Relaxed structures: ScNbO4

In ScNbO4, one Sc atom in 4 was replaced by Na or Ag. All runs used one cell of 24 atoms, in which the atoms and the lattice relaxed.

Na substituting for Sc in ScNbO4 (P2/c), 1 in 4, spin-polarized, relaxed in HSE06:
24
Lattice="-4.7067 -0.0083 -5.1367 4.9159 -0.0129 -5.1868 4.814 -5.8087 -0.0369" pbc="T T T"
Nb 2.405 -3.805 -9.099
Sc 0.226 -1.022 -9.06
O 3.828 -5.149 -8.447
O 3.655 -2.351 -8.082
O 1.508 -3.582 -7.399
O 1.358 -0.835 -7.344
Nb 2.558 -1.886 -6.469
Na 4.956 -4.871 -6.443
O 3.808 -0.715 -5.711
O 3.52 -3.5 -5.49
O -1.068 -0.777 -5.523
O 6.244 -2.29 -4.867
O 1.449 -2.266 -4.816
O 1.193 -5.08 -4.675
O 6.114 -5.193 -4.482
Nb 2.55 -3.937 -4.02
Sc 0.103 -1.046 -3.836
O 3.717 -5.071 -3.089
O 3.527 -2.202 -2.954
O 1.429 -3.478 -2.28
O 1.183 -0.73 -2.043
Sc 4.79 -4.799 -1.318
Nb 2.531 -1.836 -1.33
O 3.336 -3.567 -0.483

Na substituting for Sc in ScNbO4 (P2/c), 1 in 4, spin-polarized, relaxed in PBEsol:
24
Lattice="-4.7363 -0.0079 -5.1017 4.9665 0.0005 -5.1697 4.8463 -5.7396 -0.0382" pbc="T T T"
Nb 2.525 -3.851 -9.001
Sc 0.233 -1.006 -8.994
O 3.849 -5.104 -8.469
O 3.684 -2.321 -8.045
O 1.541 -3.532 -7.336
O 1.388 -0.775 -7.318
Na 4.984 -4.722 -6.472
Nb 2.579 -1.848 -6.406
O 3.866 -0.675 -5.689
O -1.067 -0.768 -5.511
O 3.534 -3.412 -5.421
O 6.325 -2.266 -4.85
O 1.431 -2.212 -4.813
O 1.238 -5.038 -4.657
O 6.118 -5.154 -4.498
Nb 2.562 -3.898 -3.9
Sc 0.068 -1.039 -3.829
O 3.793 -5.058 -3.071
O 3.572 -2.175 -2.938
O 1.492 -3.391 -2.299
O 1.16 -0.664 -2.046
Sc 4.871 -4.734 -1.31
Nb 2.47 -1.808 -1.324
O 3.373 -3.542 -0.487

Na substituting for Sc in ScNbO4 (P2/c), 1 in 4, spin-polarized, relaxed in r2SCAN:
24
Lattice="-4.7194 -0.0108 -5.1404 4.9292 -0.0036 -5.1906 4.8199 -5.7983 -0.0332" pbc="T T T"
Nb 2.415 -3.817 -9.093
Sc 0.227 -1.013 -9.057
O 3.818 -5.137 -8.461
O 3.674 -2.359 -8.082
O 1.491 -3.566 -7.402
O 1.368 -0.803 -7.353
Na 4.964 -4.838 -6.462
Nb 2.557 -1.873 -6.452
O 3.821 -0.699 -5.706
O 3.524 -3.489 -5.48
O -1.069 -0.76 -5.527
O 6.263 -2.275 -4.869
O 1.431 -2.261 -4.827
O 1.194 -5.081 -4.675
O 6.121 -5.204 -4.503
Nb 2.554 -3.942 -3.99
Sc 0.09 -1.052 -3.839
O 3.738 -5.091 -3.084
O 3.542 -2.192 -2.961
O 1.445 -3.456 -2.281
O 1.175 -0.698 -2.049
Sc 4.808 -4.789 -1.313
Nb 2.52 -1.817 -1.335
O 3.339 -3.566 -0.5

Ag substituting for Sc in ScNbO4 (P2/c), 1 in 4, spin-polarized, relaxed in HSE06:
24
Lattice="-4.7266 0 -5.101 4.8785 0 -5.097 4.8025 -5.7098 0.002" pbc="T T T"
Nb 2.534 -3.856 -8.922
Sc 0.122 -1.019 -8.918
O 3.775 -5.043 -8.168
O 3.565 -2.229 -7.983
O 1.477 -3.463 -7.316
O 1.273 -0.701 -7.2
Ag 4.898 -4.794 -6.372
Nb 2.538 -1.836 -6.364
O 3.76 -0.658 -5.583
O -1.083 -0.701 -5.548
O -1.287 -3.463 -5.431
O 3.526 -3.438 -5.416
O 1.444 -2.237 -4.78
O 6.23 -2.229 -4.761
O 1.202 -5.029 -4.616
O 6.02 -5.043 -4.575
Nb 2.458 -3.897 -3.823
Sc 0.068 -1.019 -3.829
O 3.715 -5.029 -3.031
O 3.473 -2.237 -2.867
O 1.39 -3.438 -2.231
O 1.156 -0.658 -2.063
Sc 4.822 -4.665 -1.273
Nb 2.378 -1.836 -1.283

Ag substituting for Sc in ScNbO4 (P2/c), 1 in 4, spin-polarized, relaxed in PBEsol:
24
Lattice="-4.7339 0 -5.1011 4.8747 0 -5.0865 4.8043 -5.7017 0.0073" pbc="T T T"
Nb 2.525 -3.855 -8.91
Sc 0.108 -1.023 -8.916
O 3.766 -5.053 -8.161
O 3.569 -2.232 -7.972
O 1.465 -3.452 -7.299
O 1.268 -0.693 -7.207
Ag 4.892 -4.784 -6.36
Nb 2.531 -1.826 -6.356
O 3.759 -0.638 -5.567
O -1.092 -0.693 -5.527
O -1.289 -3.452 -5.436
O 3.527 -3.425 -5.406
O 1.433 -2.238 -4.769
O 6.216 -2.232 -4.748
O 6.018 -5.053 -4.559
O 1.191 -5.036 -4.617
Nb 2.455 -3.899 -3.817
Sc 0.068 -1.023 -3.818
O 3.719 -5.036 -3.017
O 3.477 -2.238 -2.864
O 1.383 -3.425 -2.227
O 1.151 -0.638 -2.066
Sc 4.822 -4.654 -1.266
Nb 2.379 -1.826 -1.277

Ag substituting for Sc in ScNbO4 (P2/c), 1 in 4, spin-polarized, relaxed in r2SCAN:
24
Lattice="-4.7475 0 -5.1188 4.8915 0 -5.1068 4.8195 -5.7225 0.006" pbc="T T T"
Nb 2.536 -3.874 -8.944
Sc 0.112 -1.03 -8.948
O 3.778 -5.07 -8.189
O 3.58 -2.24 -7.998
O 1.471 -3.467 -7.333
O 1.275 -0.695 -7.233
Ag 4.909 -4.794 -6.385
Nb 2.539 -1.828 -6.381
O 3.769 -0.645 -5.59
O -1.095 -0.695 -5.549
O -1.291 -3.467 -5.449
O 3.538 -3.436 -5.421
O 1.438 -2.244 -4.794
O 6.238 -2.24 -4.772
O 1.2 -5.052 -4.634
O 6.041 -5.07 -4.581
Nb 2.464 -3.918 -3.832
Sc 0.068 -1.03 -3.834
O 3.727 -5.052 -3.029
O 3.49 -2.244 -2.87
O 1.39 -3.436 -2.242
O 1.159 -0.645 -2.073
Sc 4.837 -4.669 -1.272
Nb 2.389 -1.828 -1.282
